Crystal record: Ru3Ni2 (Immm)

Ru3Ni2 was built from Fe3Ni2 (Immm; itself made from Fe by substitution) by replacing Fe by Ru.

How was it computed?
The geometry is from PBE (VASP, 500 eV cutoff) under symmetry constraints.

Computing times, on virtual CPUs of a shared server
Method | k-points | One run
PBE (VASP) | 13×13×13 | 83 s on 6 CPUs
r2SCAN (VASP) | 13×13×13 | 5.8 min on 4 CPUs
One run is the wall time to compute the 5-atom cell from scratch, at fixed geometry with those k-points, plus any analysis of its bands, orbitals and charges, which differs between methods.

The density of states is a broadened average over interpolated bands, and can be 20% or more from the value at the Fermi level itself. The properties listed below are for a state with no moment on Ni.

Where are the atoms?
The crystal is orthorhombic (Immm). Its primitive cell in extended XYZ format, in Å:
5
Lattice="-2.6503 0 0 0 3.7206 0 1.3252 -1.8603 -6.4708" pbc="T T T"
Ru 0 0 0
Ru 0 0 -5.139
Ru -1.325 1.86 -1.331
Ni -1.325 1.86 -3.854
Ni 0 0 -2.617

What is known of its stability?
In PBE it is unstable against its elements.

What does the calculation predict?
Method | Formation energy (eV/atom) | Volume per atom (Å³) | Density of states at E_F (states/eV per atom)
PBE | 0.122 | 12.76 | 1.40

It has no band gap in PBE, and the states at the Fermi level are mainly Ru d and Ni d. The machine-learned potential MACE-MPA-0 has no result, as it relaxes the parent to another structure.